Crystal record: Y4CN (Imma)

The starting structure is a calculated one from the Alexandria database (agm005740906).

Structure relaxed by r2SCAN in our DFT code. Also run on that structure: the hybrid HSE06 (our DFT code). Relaxed separately: PBEsol (our DFT code) and the machine-learned potential MACE-MPA-0.

Computing times, on virtual CPUs of a shared AMD EPYC server
Method | k-points | One run
r2SCAN (our DFT code) | 6×6×6 | 76 s on 1 CPU
r2SCAN (VASP) | 6×6×6 | not given
PBEsol (our DFT code) | 6×6×6 | 48 s on 1 CPU
r2SCAN+rVV10+SOC (our DFT code) | 6×6×6 | 82 s on 4 CPUs
TM (VASP) | 6×6×6 | not given
HSE06 (our DFT code) | 6×6×6 | 84 s on 8 CPUs
MACE-MPA-0 | n/a | under 1 s on 1 CPU
One run is the wall time to compute the 12-atom cell from scratch, at fixed geometry with those k-points, plus any analysis of its bands, orbitals and charges, which differs between methods.

The formation energy's elemental references include diamond-cubic C. HSE06 tends to make a metal's bands too wide and its moments too large, so a GGA is often nearer to measurement. The density of states is a broadened average over interpolated bands, and can be 20% or more from the value at the Fermi level itself.

The crystal is orthorhombic (Imma). Its primitive cell in POSCAR format:
Y4CN
1.0
-3.5813 3.6133 5.0738
3.5813 -3.6133 5.0738
3.5813 3.6133 -5.0738
C N Y
2 2 8
Direct
0.5 0 0.5
0 0 0
0 0.5 0
0 0 0.5
0.7603 0.2426 0.5177
0.2397 0.7574 0.4823
0.2249 0.2426 0.9823
0.7751 0.7574 0.0177
0.7574 0.244 0.9865
0.2426 0.756 0.0135
0.7574 0.7709 0.5135
0.2426 0.2291 0.4865

Property | r2SCAN | HSE06 | PBEsol | MACE-MPA-0
Formation energy (eV/atom) | −0.866 | n/a | −0.767 | −0.737
Volume per atom (Å³) | 21.89 | n/a | 21.08 | 21.62
Bulk modulus (GPa) | n/a | n/a | 78 | 70
Density of states within 0.4 eV of E_F (states/eV per atom) | 0.72 | 0.50 | 0.88 | n/a
Shear modulus (GPa) | n/a | n/a | 43 | 34
Debye temperature from elasticity (K) | n/a | n/a | 352 | 317
Highest phonon at Γ (cm⁻¹) | n/a | n/a | 488 | 470

It has no band gap in r2SCAN, and the states at the Fermi level are mainly Y d. It has none in HSE06 either.

At 0 K, PBEsol finds no imaginary vibration at the zone centre.